Relaxed structures: WReO6

In WReO6, one W atom in 4 was replaced by V, Nb or Ta. All runs used one cell of 32 atoms, in which the atoms and the lattice relaxed.

WReO6 (Fm-3m), relaxed in r2SCAN (VASP):
{"group": "Fm-3m", "cell": {"a": 7.572}, "sites": [["O", "24e", 0, 0, 0.2481], ["Re", "4a", 0, 0, 0], ["W", "4b", 0, 0, 0.5]]}

V substituting for W in WReO6 (Fm-3m), 1 in 4, relaxed in r2SCAN (VASP):
{"group": "Pm-3m", "cell": {"a": 7.54}, "sites": [["O", "6e", 0, 0, 0.2477], ["O", "6f", 0.2484, 0.5, 0.5], ["O", "12h", 0, 0.2512, 0.5], ["Re", "1a", 0, 0, 0], ["Re", "3c", 0, 0.5, 0.5], ["V", "1b", 0.5, 0.5, 0.5], ["W", "3d", 0, 0, 0.5]]}

Nb substituting for W in WReO6 (Fm-3m), 1 in 4, relaxed in r2SCAN (VASP):
{"group": "Pm-3m", "cell": {"a": 7.594}, "sites": [["Nb", "1b", 0.5, 0.5, 0.5], ["O", "6e", 0, 0, 0.2478], ["O", "6f", 0.2428, 0.5, 0.5], ["O", "12h", 0, 0.2512, 0.5], ["Re", "1a", 0, 0, 0], ["Re", "3c", 0, 0.5, 0.5], ["W", "3d", 0, 0, 0.5]]}

Nb substituting for W in WReO6 (Fm-3m), 1 in 4, relaxed in PBE (VASP):
{"group": "Pm-3m", "cell": {"a": 7.649}, "sites": [["Nb", "1b", 0.5, 0.5, 0.5], ["O", "6e", 0, 0, 0.2479], ["O", "6f", 0.2432, 0.5, 0.5], ["O", "12h", 0, 0.2511, 0.5], ["Re", "1a", 0, 0, 0], ["Re", "3c", 0, 0.5, 0.5], ["W", "3d", 0, 0, 0.5]]}

Ta substituting for W in WReO6 (Fm-3m), 1 in 4, relaxed in r2SCAN (VASP):
{"group": "Pm-3m", "cell": {"a": 7.594}, "sites": [["O", "6e", 0, 0, 0.2479], ["O", "6f", 0.2428, 0.5, 0.5], ["O", "12h", 0, 0.2513, 0.5], ["Re", "1a", 0, 0, 0], ["Re", "3c", 0, 0.5, 0.5], ["Ta", "1b", 0.5, 0.5, 0.5], ["W", "3d", 0, 0, 0.5]]}

Ta substituting for W in WReO6 (Fm-3m), 1 in 4, relaxed in PBE (VASP):
{"group": "Pm-3m", "cell": {"a": 7.65}, "sites": [["O", "6e", 0, 0, 0.2481], ["O", "6f", 0.2431, 0.5, 0.5], ["O", "12h", 0, 0.2511, 0.5], ["Re", "1a", 0, 0, 0], ["Re", "3c", 0, 0.5, 0.5], ["Ta", "1b", 0.5, 0.5, 0.5], ["W", "3d", 0, 0, 0.5]]}
